Computed properties of SnSiSe3 (P21/c)

This crystal was derived from SnGeSe3 (P21/c) by replacing Ge by Si.

How was it computed?
r2SCAN+rVV10: meta-GGA DFT (our DFT code), gave the structure
G0W0@r2SCAN: many-body GW (VASP), at the r2SCAN+rVV10 geometry
rVV10: plane-wave DFT (our DFT code), relaxed for itself

Computing times, on virtual CPUs of a shared AMD EPYC server
Method | k-points | One run
r2SCAN+rVV10 (our DFT code) | 3×2×3 | 68 s on 2 CPUs
rVV10 (our DFT code) | 3×2×3 | 43 s on 2 CPUs
GLLB-SC (GPAW) | 3×2×3 | not given
mTASK (VASP) | 3×2×3 | not given
HSE06 (VASP) | 2×1×2 | not given
DD-r2SCANH (VASP) | 2×1×2 | not given
G0W0@r2SCAN (VASP) | 2×1×2 | not given
One run is the wall time to compute the 20-atom cell from scratch, at fixed geometry with those k-points, plus any analysis of its bands, orbitals and charges, which differs between methods. One run of DD-r2SCANH (VASP) leaves out the run for its permittivity.

The G0W0@r2SCAN gap is rough, as its basis and k-mesh aren't fully converged.

Where are the atoms?
The crystal is monoclinic (P21/c). Its primitive cell in extended XYZ format, in Å:
20
Lattice="7.4904 0 -0.039 0 10.9116 0 -1.8746 0 6.7522" pbc="T T T"
Si 1.423 7.806 3.288
Si 4.192 3.106 3.425
Si 5.13 2.35 0.049
Si 0.486 8.562 6.664
Se -1.345 7.371 6.127
Se 6.96 3.541 0.586
Se 6.023 1.915 3.962
Se -0.407 8.997 2.751
Se 0.931 5.632 2.841
Se 4.685 5.279 3.872
Se 5.622 0.176 0.496
Se -0.007 10.735 6.218
Se 2.369 2.434 4.663
Se 3.247 8.477 2.05
Se 2.31 7.89 5.426
Se 3.306 3.021 1.287
Sn 0.458 0.659 1.904
Sn 5.158 10.252 4.809
Sn 6.095 6.115 1.433
Sn -0.479 4.796 5.281

What is known of its stability?
At 0 K, r2SCAN+rVV10 finds no imaginary vibration at the zone centre.

What does the calculation predict?
Band gap (eV): r2SCAN+rVV10 gives 1.86, G0W0@r2SCAN gives 2.36, rVV10 gives 1.39
Formation energy (eV/atom): r2SCAN+rVV10 gives −0.484, rVV10 gives −0.407
Volume per atom (Å³): r2SCAN+rVV10 gives 27.55, rVV10 gives 28.06
Bulk modulus (GPa): rVV10 gives 23

In r2SCAN+rVV10 the gap is nearly direct; the valence edge is mainly Se p.